Zr3Mo2N5 (R-3m)

This crystal was modelled from Ti3Mo2N5 (R-3m; itself made from TiN by substitution) by replacing Ti by Zr.

We optimised the atoms and lattice with plane-wave PBEsol in VASP, keeping the symmetry. For comparison we relaxed it with the machine-learned potential PET-OMat-S.

Computing times, on virtual CPUs of a shared server
Method | k-points | One run
PBEsol (VASP) | 12×12×12 | 2.2 min on 6 CPUs
PET-OMat-S | n/a | under 1 s on 1 CPU
One run is the wall time to compute the 10-atom cell from scratch, at fixed geometry with those k-points, plus any analysis of its bands, orbitals and charges, which differs between methods.

A machine-learned potential finds that this structure, once disturbed, distorts and gains at least 8 meV per atom. The density of states is a broadened average over interpolated bands, and can be 20% or more from the value at the Fermi level itself.

Formation energy (eV/atom): PBEsol gives −1.303, PET-OMat-S gives −1.167
Volume per atom (Å³): PBEsol gives 10.97, PET-OMat-S gives 11.28
Bulk modulus (GPa): PET-OMat-S gives 256
Density of states at E_F (states/eV per atom): PBEsol gives 0.49

It has no band gap in PBEsol, and the states at the Fermi level are mainly Mo d and Zr d.

At 0 K, PET-OMat-S finds it unstable, with imaginary vibration in a supercell of 40 atoms (down to 101i cm⁻¹).

data_Zr3Mo2N5
_symmetry_space_group_name_H-M 'R-3m'
_symmetry_Int_Tables_number 166
_cell_length_a 3.168
_cell_length_b 3.168
_cell_length_c 37.866
_cell_angle_alpha 90
_cell_angle_beta 90
_cell_angle_gamma 120
loop_
_atom_site_label
_atom_site_fract_x
_atom_site_fract_y
_atom_site_fract_z
N1 0 0 0.4026
N2 0 0 0.2001
N3 0 0 0
Zr1 0 0 0.2983
Zr2 0 0 0.5
Mo1 0 0 0.1012